Trigonal ZrTaMo2C4 from first principles

This crystal was modelled from ZrTaNb2C4 (R-3m; itself made from ZrNb3C4 by substitution) by replacing Nb by Mo.

Method
We optimised the atoms and lattice with plane-wave PBE in VASP, keeping the symmetry. For comparison we relaxed it with the machine-learned potential PET-OMat-S.

Computing times, on virtual CPUs of a shared server
Method | k-points | One run
PBE (VASP) | 12×12×12 | 3.5 min on 2 CPUs
MS2 (VASP) | 12×12×12 | 6.3 min on 4 CPUs
PET-OMat-S | n/a | under 1 s on 1 CPU
One run is the wall time to compute the 8-atom cell from scratch, at fixed geometry with those k-points, plus any analysis of its bands, orbitals and charges, which differs between methods.

A machine-learned potential finds that this structure, once disturbed, distorts and gains at least 14 meV per atom. The density of states is a broadened average over interpolated bands, and can be 20% or more from the value at the Fermi level itself. The formation energy's elemental references include diamond-cubic C.

Structure
data_ZrTaMo2C4
_symmetry_space_group_name_H-M 'R-3m'
_symmetry_Int_Tables_number 166
_cell_length_a 3.169
_cell_length_b 3.169
_cell_length_c 30.876
_cell_angle_alpha 90
_cell_angle_beta 90
_cell_angle_gamma 120
loop_
_atom_site_label
_atom_site_fract_x
_atom_site_fract_y
_atom_site_fract_z
C1 0 0 0.3785
C2 0 0 0.1261
Zr1 0 0 0
Mo1 0 0 0.2483
Ta1 0 0 0.5

Properties
Formation energy (eV/atom): PBE gives −0.372, PET-OMat-S gives −0.371
Volume per atom (Å³): PBE gives 11.19, PET-OMat-S gives 11.17
Bulk modulus (GPa): PET-OMat-S gives 299
Density of states at E_F (states/eV per atom): PBE gives 0.34

It has no band gap in PBE.

Stability
At 0 K, PET-OMat-S finds it unstable, with imaginary vibration in a supercell of 32 atoms (down to 148i cm⁻¹).